Relaxed structures: GaAl4As5

In GaAl4As5, every As atom was replaced by N, P or Sb. Each began in the structure of GaAl4As5, and the atoms and the lattice relaxed within its symmetry.

GaAl4P5 (I-4), held on the lattice of GaAl4As5, relaxed in r2SCAN:
{"group": "I-4", "cell": {"a": 8.975, "c": 5.676}, "sites": [["Al", "8g", 0.1, 0.7999, 0.2502], ["Ga", "2d", 0, 0.5, 0.75], ["P", "2b", 0, 0, 0.5], ["P", "8g", 0.1001, 0.2997, 0.0002]]}

GaAl4P5 (I-4), held on the lattice of GaAl4As5, relaxed in PBEsol:
{"group": "I-4", "cell": {"a": 8.968, "c": 5.672}, "sites": [["Al", "8g", 0.1, 0.7999, 0.2502], ["Ga", "2d", 0, 0.5, 0.75], ["P", "2b", 0, 0, 0.5], ["P", "8g", 0.1, 0.2999, 0.9998]]}
